Computed properties of Ni2CuGa3 (P-3m1)

This crystal was modelled from Pd2CuAl3 (P-3m1) by replacing Pd by Ni, then replacing Al by Ga.

Our DFT code relaxed the cell in r2SCAN, with our DFT code's soft PAW datasets, plane waves to 500 eV, Gaussian smearing of 0.1 eV. A copy was also relaxed with the hybrid HSE06 (our DFT code) and PBEsol (our DFT code).

Computing times, on virtual CPUs of a shared AMD EPYC server
Method | k-points | One run
r2SCAN (our DFT code) | 11×11×8 | 64 s on 1 CPU
PBEsol (our DFT code) | 11×11×8 | 42 s on 1 CPU
SCAN (VASP) | 11×11×8 | not given
mBEEF (VASP) | 11×11×8 | not given
HSE06 (our DFT code) | 9×9×7 | 51 s on 6 CPUs
RPA@r2SCAN (VASP) | n/a | not given
PBEsol+DMFT (w2dynamics) | 12×12×10 | not given
One run is the wall time to compute the 6-atom cell from scratch, at fixed geometry with those k-points, plus any analysis of its bands, orbitals and charges, which differs between methods. The RPA's time for a cell covers about twenty starts of its program, on the primitive cell and several k-meshes, which count as one run. DMFT's k-points and times are for primitive cells, which can have fewer atoms, and one run covers its bands and all the iterations of its loop.

The properties listed below are for a state with no moment on Ni. HSE06 tends to make a metal's bands too wide and its moments too large, so a GGA is often nearer to measurement. The density of states is a broadened average over interpolated bands, and can be 20% or more from the value at the Fermi level itself.

Property | r2SCAN | HSE06 | PBEsol
Formation energy (eV/atom) | −0.246 | −0.325 | −0.291
Volume per atom (Å³) | 12.27 | 12.42 | 12.20
Bulk modulus (GPa) | n/a | 150 | 158
Density of states at E_F (states/eV per atom) | 0.28 | 0.21 | 0.30
Shear modulus (GPa) | n/a | 45 | 42
Debye temperature from elasticity (K) | n/a | 330 | 317

It has no band gap in r2SCAN, and the states at the Fermi level are mainly Ni d and Ga p. It has none in HSE06 either. Dynamical mean-field theory (PBEsol+DMFT in w2dynamics; U = 8.5 eV and J = 0.93 eV on Ni d) describes the paramagnet at 600 K. Such results depend on U and J. The paramagnet is a Fermi liquid. It has a mass enhancement of 1.1 and no large unscreened d moment.

At 0 K, r2SCAN finds no imaginary vibration at the zone centre. The RPA's numerical error is about 5 meV per atom in a crystal with a clear gap and 15 in one without, or at times three times that, so it doesn't resolve smaller differences. Its formation energies count from magnetic elements whose own energies can be 0.1 to 0.2 eV per atom off. In RPA@r2SCAN (VASP), at the r2SCAN geometry, this crystal's formation energy from the elements is −0.287 eV/atom.

data_Ni2CuGa3
_symmetry_space_group_name_H-M 'P-3m1'
_symmetry_Int_Tables_number 164
_cell_length_a 4.106
_cell_length_b 4.106
_cell_length_c 5.043
_cell_angle_alpha 90
_cell_angle_beta 90
_cell_angle_gamma 120
loop_
_atom_site_label
_atom_site_fract_x
_atom_site_fract_y
_atom_site_fract_z
Ga1 0 0 0.5
Ga2 0.6667 0.3333 0.1732
Cu1 0 0 0
Ni1 0.3333 0.6667 0.3326